Relaxed structures from a DFT study of P on In's site in InN (P63mc)

They can include metastable forms, forms that only their symmetry keeps from distorting, and reference structures, such as a clean host or a free molecule. Many lattices were held, and may come from another functional.

A supercell with the defect (35 In, 36 N and 1 P atoms, charge +2), relaxed in r2SCAN:
72
Lattice="10.6553 0 0 5.3277 9.2278 0 0 0 11.4581" pbc="T T T"
P 10.659 2.054 0
In 10.659 8.206 0.007
N 10.652 2.048 1.711
N 3.547 2.053 2.145
N 7.102 2.053 2.145
N 8.872 5.119 2.145
N 12.431 5.119 2.145
N 7.094 8.199 2.145
N 14.209 8.198 2.145
N 5.324 5.124 2.163
N 10.652 8.2 2.172
In 1.77 1.024 2.768
In 8.878 1.023 2.768
In 10.651 4.095 2.768
In 5.324 1.021 2.861
In 3.551 4.1 2.873
In 7.096 4.1 2.873
In 5.324 7.17 2.873
In 8.876 7.175 2.861
In 12.426 7.175 2.861
N 1.762 1.038 4.94
N 8.9 1.038 4.94
N 10.659 4.084 4.94
N 5.331 1.037 5.037
N 3.546 4.099 5.043
N 7.116 4.099 5.043
N 5.331 7.19 5.043
N 8.875 7.176 5.037
N 12.442 7.176 5.037
In 3.537 2.043 5.716
In 7.126 2.043 5.716
In 10.659 2.054 5.674
In 5.331 5.13 5.709
In 8.902 5.12 5.716
In 12.416 5.12 5.716
In 7.108 8.228 5.716
In 10.659 8.206 5.715
In 14.21 8.228 5.716
N 10.652 2.048 7.831
N 3.518 2.028 7.921
N 7.131 2.027 7.921
N 5.324 5.124 7.88
N 8.908 5.107 7.921
N 12.395 5.107 7.921
N 7.102 8.236 7.921
N 10.652 8.199 7.891
N 14.201 8.236 7.921
In 5.324 1.017 8.574
In 1.718 1.054 8.608
In 8.93 1.053 8.608
In 10.651 4.036 8.608
In 3.549 4.099 8.555
In 7.098 4.099 8.555
In 5.324 7.172 8.555
In 8.88 7.177 8.574
In 12.422 7.177 8.574
N 3.557 4.106 10.729
N 7.105 4.105 10.729
N 5.331 7.178 10.729
N 5.331 1.039 10.763
N 8.873 7.174 10.763
N 12.444 7.175 10.763
N 1.409 1.242 10.896
N 9.254 1.242 10.895
N 10.658 3.676 10.895
In 5.331 5.13 11.448
In 3.527 2.094 11.455
In 7.136 2.094 11.455
In 8.863 5.086 11.455
In 12.455 5.086 11.455
In 7.058 8.211 11.455
In 14.259 8.211 11.455

A supercell with the defect (95 In, 96 N and 1 P atoms, charge +2), relaxed in r2SCAN:
192
Lattice="14.2071 0 0 7.1036 12.3037 0 0 0 17.1871" pbc="T T T"
P 14.208 2.051 0
In 15.99 5.067 -0.001
N 14.207 2.051 1.711
N 7.103 2.049 2.148
N 3.538 2.055 2.147
N 10.667 2.055 2.147
N 12.432 5.114 2.146
N 15.979 5.113 2.147
N 10.655 8.202 2.148
N 17.757 8.202 2.148
N 8.869 11.286 2.146
N 19.545 11.287 2.146
N 5.327 5.126 2.153
N 8.877 5.127 2.153
N 7.103 8.201 2.153
N 14.206 8.202 2.16
N 12.43 11.278 2.159
N 15.983 11.278 2.159
In 1.766 1.03 2.781
In 5.328 1.023 2.848
In 8.877 1.023 2.848
In 12.439 1.03 2.782
In 14.205 4.091 2.782
In 12.431 7.179 2.848
In 15.981 7.179 2.848
In 10.657 10.252 2.848
In 17.756 10.252 2.848
In 3.561 4.107 2.86
In 7.102 4.1 2.856
In 10.643 4.108 2.86
In 5.326 7.177 2.856
In 8.879 7.177 2.856
In 7.103 10.24 2.859
In 14.206 10.253 2.861
N 1.749 1.042 4.947
N 12.458 1.042 4.948
N 14.207 4.072 4.948
N 5.324 1.028 5.016
N 8.885 1.028 5.016
N 3.552 4.102 5.019
N 7.104 4.102 5.026
N 10.656 4.103 5.019
N 5.328 7.178 5.026
N 8.881 7.178 5.026
N 12.433 7.174 5.016
N 15.983 7.174 5.016
N 7.104 10.254 5.018
N 10.652 10.257 5.016
N 14.208 10.254 5.03
N 17.763 10.258 5.016
In 3.542 2.049 5.696
In 7.104 2.05 5.719
In 10.666 2.05 5.697
In 14.208 2.052 5.727
In 5.328 5.128 5.725
In 8.88 5.128 5.725
In 12.439 5.121 5.697
In 15.976 5.12 5.697
In 7.104 8.203 5.724
In 10.657 8.205 5.719
In 14.208 8.202 5.72
In 17.758 8.205 5.719
In 8.877 11.29 5.696
In 12.43 11.281 5.72
In 15.986 11.281 5.72
In 19.538 11.289 5.696
N 3.545 2.048 7.871
N 7.103 2.046 7.893
N 10.66 2.048 7.871
N 14.206 2.05 7.89
N 5.321 5.123 7.898
N 8.883 5.123 7.898
N 12.434 5.122 7.871
N 15.977 5.122 7.871
N 7.102 8.207 7.897
N 10.658 8.204 7.893
N 14.206 8.198 7.894
N 17.755 8.204 7.893
N 8.877 11.283 7.871
N 12.427 11.279 7.894
N 15.985 11.28 7.894
N 19.535 11.284 7.871
In 1.78 1.021 8.579
In 5.322 1.027 8.582
In 8.884 1.028 8.583
In 12.425 1.021 8.58
In 3.542 4.095 8.582
In 7.102 4.098 8.581
In 10.663 4.096 8.582
In 14.206 4.107 8.58
In 5.324 7.178 8.581
In 8.881 7.178 8.581
In 12.43 7.171 8.583
In 15.982 7.171 8.583
In 7.103 10.262 8.582
In 10.649 10.255 8.582
In 14.206 10.253 8.579
In 17.763 10.255 8.583
N 1.781 1.023 10.753
N 5.321 1.031 10.765
N 8.889 1.032 10.766
N 12.428 1.024 10.754
N 3.541 4.095 10.77
N 7.104 4.098 10.757
N 10.667 4.096 10.77
N 14.208 4.106 10.754
N 5.325 7.179 10.757
N 8.884 7.18 10.757
N 12.432 7.168 10.765
N 15.985 7.168 10.765
N 7.105 10.266 10.769
N 10.648 10.258 10.765
N 14.208 10.254 10.757
N 17.769 10.258 10.765
In 7.104 2.049 11.447
In 14.208 2.051 11.4
In 5.327 5.127 11.432
In 8.881 5.127 11.432
In 7.104 8.204 11.432
In 10.658 8.204 11.447
In 14.208 8.203 11.443
In 17.758 8.204 11.447
In 12.432 11.279 11.443
In 15.984 11.279 11.443
In 3.544 2.046 11.464
In 10.664 2.046 11.464
In 12.44 5.123 11.464
In 15.975 5.123 11.464
In 8.881 11.288 11.464
In 19.535 11.288 11.464
N 7.103 2.042 13.631
N 14.206 2.049 13.57
N 5.325 5.125 13.611
N 8.879 5.125 13.611
N 7.103 8.202 13.611
N 10.66 8.205 13.631
N 14.206 8.2 13.622
N 17.752 8.205 13.631
N 12.429 11.278 13.622
N 15.984 11.278 13.622
N 3.518 2.036 13.667
N 10.688 2.036 13.668
N 12.458 5.104 13.667
N 15.954 5.104 13.667
N 8.874 11.312 13.666
N 19.539 11.312 13.667
In 5.321 1.02 14.311
In 8.885 1.02 14.311
In 1.721 1.055 14.332
In 12.485 1.055 14.332
In 14.206 4.037 14.332
In 3.559 4.105 14.298
In 7.102 4.1 14.299
In 10.646 4.106 14.299
In 5.327 7.176 14.299
In 8.879 7.176 14.299
In 12.437 7.173 14.311
In 15.975 7.173 14.311
In 7.103 10.241 14.299
In 10.656 10.259 14.311
In 14.207 10.253 14.303
In 17.757 10.26 14.311
N 5.27 1.036 16.493
N 8.94 1.037 16.492
N 3.549 4.1 16.469
N 7.104 4.098 16.474
N 10.659 4.102 16.47
N 12.453 7.123 16.493
N 15.963 7.122 16.493
N 5.325 7.18 16.474
N 8.884 7.18 16.474
N 7.105 10.256 16.47
N 10.619 10.299 16.493
N 14.209 10.255 16.483
N 17.799 10.3 16.492
N 1.399 1.246 16.625
N 12.809 1.244 16.626
N 14.209 3.665 16.625
In 3.502 2.088 17.185
In 7.105 2.051 17.167
In 10.707 2.088 17.185
In 5.334 5.131 17.171
In 8.874 5.131 17.171
In 12.426 5.068 17.185
In 7.104 8.195 17.171
In 10.657 8.204 17.167
In 14.208 8.2 17.182
In 17.759 8.204 17.167
In 8.825 11.304 17.184
In 12.429 11.282 17.182
In 15.989 11.282 17.182
In 19.592 11.304 17.185

A supercell with the defect (35 In, 36 N and 1 P atoms, charge +2), relaxed in HSE06 with r2SCAN's correction to the forces for the k-mesh:
72
Lattice="10.6243 0 0 5.3121 9.2009 0 0 0 11.4247" pbc="T T T"
In 7.036 8.184 -0.001
In 10.628 8.182 0.007
N 10.621 2.042 1.708
N 3.537 2.048 2.139
N 7.082 2.047 2.139
N 8.846 5.104 2.139
N 12.395 5.104 2.139
N 7.074 8.175 2.139
N 14.168 8.174 2.139
N 5.309 5.109 2.156
N 10.621 8.176 2.166
In 1.768 1.019 2.76
In 8.85 1.019 2.759
In 10.62 4.087 2.759
In 5.308 1.018 2.852
In 3.541 4.089 2.865
In 7.075 4.089 2.865
In 5.308 7.149 2.866
In 8.851 7.154 2.852
In 12.39 7.154 2.852
N 1.757 1.035 4.926
N 8.874 1.035 4.926
N 10.628 4.073 4.925
N 5.315 1.033 5.022
N 3.537 4.087 5.028
N 7.094 4.087 5.028
N 5.315 7.168 5.028
N 8.85 7.155 5.022
N 12.405 7.155 5.022
In 3.527 2.037 5.698
In 7.104 2.037 5.697
In 10.628 2.048 5.653
In 5.315 5.115 5.695
In 8.875 5.105 5.697
In 12.38 5.105 5.697
In 7.087 8.202 5.698
In 10.628 8.182 5.7
In 14.168 8.203 5.698
N 10.621 2.042 7.806
N 3.508 2.022 7.898
N 7.109 2.022 7.898
N 5.308 5.109 7.86
N 8.882 5.093 7.898
N 12.359 5.093 7.898
N 7.081 8.211 7.898
N 10.62 8.176 7.87
N 14.16 8.212 7.899
In 5.308 1.014 8.549
In 3.539 4.087 8.531
In 7.077 4.087 8.53
In 5.308 7.152 8.531
In 8.854 7.156 8.55
In 12.386 7.156 8.549
In 1.712 1.051 8.577
In 8.903 1.051 8.577
In 10.62 4.024 8.577
N 5.316 1.037 10.734
N 3.547 4.094 10.699
N 7.084 4.093 10.699
N 5.315 7.157 10.699
N 8.847 7.153 10.734
N 12.408 7.154 10.734
N 1.407 1.237 10.862
N 9.225 1.237 10.862
N 10.627 3.668 10.862
P 10.628 2.048 11.422
In 3.519 2.091 11.423
In 7.113 2.091 11.424
In 5.316 5.115 11.414
In 8.834 5.071 11.423
In 12.422 5.071 11.424
In 14.219 8.184 11.424

A supercell with the defect (35 In, 36 N and 1 P atoms, charge +2), relaxed in PBEsol with r2SCAN's correction to the forces for the k-mesh:
72
Lattice="10.6145 0 0 5.3072 9.1924 0 0 0 11.4318" pbc="T T T"
In 10.618 8.176 0.008
N 10.611 2.04 1.716
N 3.533 2.045 2.14
N 7.075 2.045 2.14
N 8.837 5.1 2.14
N 12.383 5.1 2.14
N 7.067 8.167 2.139
N 14.154 8.166 2.14
N 5.303 5.103 2.157
N 10.611 8.168 2.166
In 1.762 1.021 2.765
In 8.845 1.02 2.766
In 10.609 4.079 2.765
In 5.303 1.017 2.856
In 3.537 4.084 2.867
In 7.069 4.084 2.867
In 5.303 7.143 2.867
In 8.842 7.147 2.856
In 12.378 7.147 2.856
N 1.756 1.034 4.929
N 8.866 1.034 4.93
N 10.618 4.069 4.93
N 5.311 1.033 5.024
N 3.533 4.083 5.029
N 7.089 4.083 5.03
N 8.842 7.148 5.024
N 12.394 7.148 5.024
N 5.311 7.163 5.029
In 3.523 2.035 5.703
In 7.098 2.035 5.704
In 10.618 2.046 5.664
In 5.31 5.11 5.697
In 8.868 5.1 5.704
In 12.368 5.1 5.704
In 7.08 8.196 5.704
In 10.618 8.175 5.703
In 14.155 8.196 5.704
N 10.611 2.039 7.815
N 3.505 2.019 7.9
N 7.102 2.019 7.901
N 5.303 5.103 7.86
N 8.873 5.088 7.901
N 12.348 5.088 7.9
N 7.075 8.203 7.9
N 10.61 8.167 7.87
N 14.146 8.203 7.9
In 3.535 4.083 8.535
In 7.07 4.083 8.536
In 5.303 7.145 8.535
In 1.713 1.048 8.591
In 5.303 1.012 8.556
In 8.893 1.048 8.591
In 10.61 4.022 8.591
In 8.846 7.15 8.555
In 12.374 7.15 8.555
N 5.311 1.035 10.737
N 3.544 4.09 10.701
N 7.078 4.09 10.701
N 8.841 7.148 10.736
N 12.397 7.148 10.737
N 5.311 7.15 10.701
N 1.413 1.233 10.866
N 9.209 1.232 10.866
N 10.618 3.674 10.866
P 10.619 2.047 11.43
In 3.514 2.085 11.429
In 7.109 2.085 11.429
In 5.311 5.111 11.422
In 8.83 5.069 11.429
In 12.406 5.068 11.429
In 7.034 8.18 11.429
In 14.203 8.18 11.429
